Crystal record: Sr2Co6AlGa3 (P-6m2)

This crystal was modelled from SrIr3Ga2 (P6/mmm) by replacing Ir by Co, then replacing 25% of the Ga by Al in an ordered pattern.

Method
Structure relaxed by r2SCAN in a DFT program. Relaxed separately: PBEsol and the machine-learned potential SevenNet-0.

Computing times, on virtual CPUs of a shared AMD EPYC server
Method | k-points | One run
r2SCAN | 7×7×4 | 3.4 min on 1 CPU
PBEsol | 7×7×4 | 1.9 min on 1 CPU
r2SCAN (second run) | 7×7×4 | 1.8 min on 1 CPU
SevenNet-0 | n/a | under 1 s on 1 CPU
PBEsol+DMFT (w2dynamics) | 8×8×4 | not given
One run is the wall time to compute the 12-atom cell from scratch, at fixed geometry with those k-points, plus any analysis of its bands, orbitals and charges, which differs between methods. DMFT's k-points and times are for primitive cells, which can have fewer atoms, and one run covers its bands and all the iterations of its loop.

r2SCAN tends to overstate a metal's moments. The density of states is a broadened average over interpolated bands, and can be 20% or more from the value at the Fermi level itself. The spins were started parallel, and another order may lie lower.

Structure
{"space_group": "P-6m2 (No. 187)", "abc_angstrom": [5.46, 5.46, 7.556], "angles": [90, 90, 120], "sites": [["Al", "1c", 0.3333, 0.6667, 0], ["Ga", "1d", 0.3333, 0.6667, 0.5], ["Ga", "1e", 0.6667, 0.3333, 0], ["Ga", "1f", 0.6667, 0.3333, 0.5], ["Sr", "1a", 0, 0, 0], ["Sr", "1b", 0, 0, 0.5], ["Co", "6n", 0, 0.5, 0.2502]]}

Properties
Property | r2SCAN | PBEsol | SevenNet-0
Formation energy (eV/atom) | −0.080 | −0.138 | −0.196
Spin moment per atom (μB) | 0.59 | 0.37 | n/a
Volume per atom (Å³) | 16.25 | 15.15 | 15.99
Bulk modulus (GPa) | n/a | 116 | 111
Density of states within 0.4 eV of E_F (states/eV per atom) | 0.55 | 1.13 | n/a
Shear modulus (GPa) | n/a | 61 | 53
Debye temperature from elasticity (K) | n/a | 396 | 372

It has no band gap in r2SCAN. Dynamical mean-field theory (PBEsol+DMFT in w2dynamics; U = 7.3 eV and J = 0.88 eV on Co d) describes the paramagnet at 600 K. Such results depend on U and J. The paramagnet is a Fermi liquid. It has a mass enhancement of 2.4 and no large unscreened d moment.

Stability
At 0 K, r2SCAN finds no imaginary vibration at the zone centre, though SevenNet-0 finds a vibration that is very soft or unstable.